Relaxed structures: SrGa2P2

In SrGa2P2, a fraction x of the Ga atoms was replaced by Tl. Every composition used one cell of 10 atoms with 4 of these sites, and the atoms and the lattice relaxed.

SrGa2P2 (R-3m), relaxed in r2SCAN (our DFT code):
{"group": "R-3m", "cell": {"a": 3.919, "c": 25.25}, "sites": [["Ga", "6c", 0, 0, 0.4518], ["P", "6c", 0, 0, 0.2523], ["Sr", "3a", 0, 0, 0]]}

SrGa2P2 (R-3m), relaxed in SOGGA11 (VASP):
{"group": "R-3m", "cell": {"a": 3.936, "c": 25.681}, "sites": [["Ga", "6c", 0, 0, 0.4523], ["P", "6c", 0, 0, 0.2518], ["Sr", "3a", 0, 0, 0]]}

SrGa2P2 (started in R-3m), relaxed in r2SCAN50+SOC (our DFT code):
{"group": "C2/m", "cell": {"a": 6.74, "b": 3.889, "c": 8.69, "beta": 104.97}, "sites": [["Ga", "4i", 0.0483, 0.5, 0.6446], ["P", "4i", 0.2477, 0.5, 0.243], ["Sr", "2a", 0, 0, 0]]}

SrGa2P2 (R-3m), relaxed in vdW-DF2 (SIESTA):
{"group": "R-3m", "cell": {"a": 4.082, "c": 25.991}, "sites": [["Ga", "6c", 0, 0, 0.4512], ["P", "6c", 0, 0, 0.2544], ["Sr", "3a", 0, 0, 0]]}

Sr2TlGa3P4 (Cm), relaxed in SOGGA11 (VASP):
{"group": "Cm", "cell": {"a": 17.676, "b": 4.0, "c": 6.931, "beta": 97.67}, "sites": [["Ga", "2a", 0.1647, 0.5, 0.2225], ["Ga", "2a", 0.183, 0, 0.732], ["Ga", "2a", 0.3269, 0, 0.7791], ["P", "2a", 0.1196, 0, 0.3832], ["P", "2a", 0.1229, 0.5, 0.8678], ["P", "2a", 0.3814, 0.5, 0.6403], ["P", "2a", 0.3895, 0, 0.1142], ["Sr", "2a", 0.0039, 0, 0.9985], ["Sr", "2a", 0.4948, 0, 0.4998], ["Tl", "2a", 0.3132, 0.5, 0.2625]]}

Sr2TlGa3P4 (Cm), relaxed in HSE06 (our DFT code):
{"group": "Cm", "cell": {"a": 17.369, "b": 3.98, "c": 6.904, "beta": 97.69}, "sites": [["Ga", "2a", 0.1729, 0.5, 0.2196], ["Ga", "2a", 0.3182, 0.5, 0.2697], ["Ga", "2a", 0.3351, 0, 0.7794], ["P", "2a", 0.1106, 0.5, 0.8847], ["P", "2a", 0.1174, 0, 0.3588], ["P", "2a", 0.3783, 0, 0.1327], ["P", "2a", 0.3813, 0.5, 0.6197], ["Sr", "2a", 0.0054, 0.5, 0.5008], ["Sr", "2a", 0.4964, 0.5, 0.0014], ["Tl", "2a", 0.1844, 0, 0.7331]]}

SrTlGaP2 (C2/m), relaxed in SOGGA11 (VASP):
{"group": "C2/m", "cell": {"a": 18.081, "b": 4.058, "c": 7.075, "beta": 97.72}, "sites": [["Ga", "4i", 0.159, 0.5, 0.2113], ["P", "4i", 0.1114, 0.5, 0.8758], ["P", "4i", 0.1162, 0, 0.3659], ["Sr", "2a", 0, 0, 0], ["Sr", "2d", 0, 0.5, 0.5], ["Tl", "4i", 0.1917, 0, 0.7403]]}

SrTlGaP2 (C2/m), relaxed in HSE06 (our DFT code):
{"group": "C2/m", "cell": {"a": 17.709, "b": 4.032, "c": 7.045, "beta": 97.93}, "sites": [["Ga", "4i", 0.159, 0.5, 0.214], ["P", "4i", 0.1117, 0.5, 0.8778], ["P", "4i", 0.115, 0, 0.3658], ["Sr", "2a", 0, 0, 0], ["Sr", "2d", 0, 0.5, 0.5], ["Tl", "4i", 0.1895, 0, 0.7394]]}

SrTlGaP2 (C2/m), relaxed in r2SCAN50+SOC (our DFT code):
{"group": "C2/m", "cell": {"a": 17.528, "b": 3.989, "c": 6.957, "beta": 97.84}, "sites": [["Ga", "4i", 0.1627, 0.5, 0.2163], ["P", "4i", 0.1134, 0.5, 0.8783], ["P", "4i", 0.1162, 0, 0.366], ["Sr", "2a", 0, 0, 0], ["Sr", "2d", 0, 0.5, 0.5], ["Tl", "4i", 0.1878, 0, 0.7369]]}

SrTlGaP2 (C2/m), relaxed in vdW-DF2 (SIESTA):
{"group": "C2/m", "cell": {"a": 18.473, "b": 4.223, "c": 7.4, "beta": 97.99}, "sites": [["Ga", "4i", 0.1501, 0.5, 0.2077], ["P", "4i", 0.1071, 0.5, 0.8766], ["P", "4i", 0.1102, 0, 0.3642], ["Sr", "2a", 0, 0, 0], ["Sr", "2d", 0, 0.5, 0.5], ["Tl", "4i", 0.193, 0, 0.7434]]}

Sr2Tl3GaP4 (Cm), relaxed in SOGGA11 (VASP):
{"group": "Cm", "cell": {"a": 18.381, "b": 4.15, "c": 7.2, "beta": 97.8}, "sites": [["Ga", "2a", 0.1623, 0, 0.715], ["P", "2a", 0.1088, 0, 0.3861], ["P", "2a", 0.1171, 0.5, 0.8585], ["P", "2a", 0.3912, 0.5, 0.6407], ["P", "2a", 0.3952, 0, 0.1177], ["Sr", "2a", 0.0046, 0, 0.9998], ["Sr", "2a", 0.4954, 0, 0.5025], ["Tl", "2a", 0.1788, 0.5, 0.2378], ["Tl", "2a", 0.3118, 0, 0.765], ["Tl", "2a", 0.3347, 0.5, 0.2768]]}

Sr2Tl3GaP4 (Cm), relaxed in HSE06 (our DFT code):
{"group": "Cm", "cell": {"a": 17.926, "b": 4.124, "c": 7.161, "beta": 97.79}, "sites": [["Ga", "2a", 0.3365, 0.5, 0.2843], ["P", "2a", 0.1052, 0.5, 0.8786], ["P", "2a", 0.1086, 0, 0.3606], ["P", "2a", 0.384, 0, 0.1426], ["P", "2a", 0.3902, 0.5, 0.6143], ["Sr", "2a", 0.0048, 0.5, 0.4987], ["Sr", "2a", 0.4963, 0.5, 0.0002], ["Tl", "2a", 0.1657, 0, 0.7213], ["Tl", "2a", 0.1853, 0.5, 0.2314], ["Tl", "2a", 0.3234, 0, 0.768]]}

SrTl2P2 (C2/m), relaxed in HSE06 (our DFT code):
{"group": "C2/m", "cell": {"a": 7.295, "b": 4.212, "c": 9.306, "beta": 105.15}, "sites": [["P", "4i", 0.2376, 0.5, 0.2127], ["Sr", "2a", 0, 0, 0], ["Tl", "4i", 0.0526, 0.5, 0.6579]]}
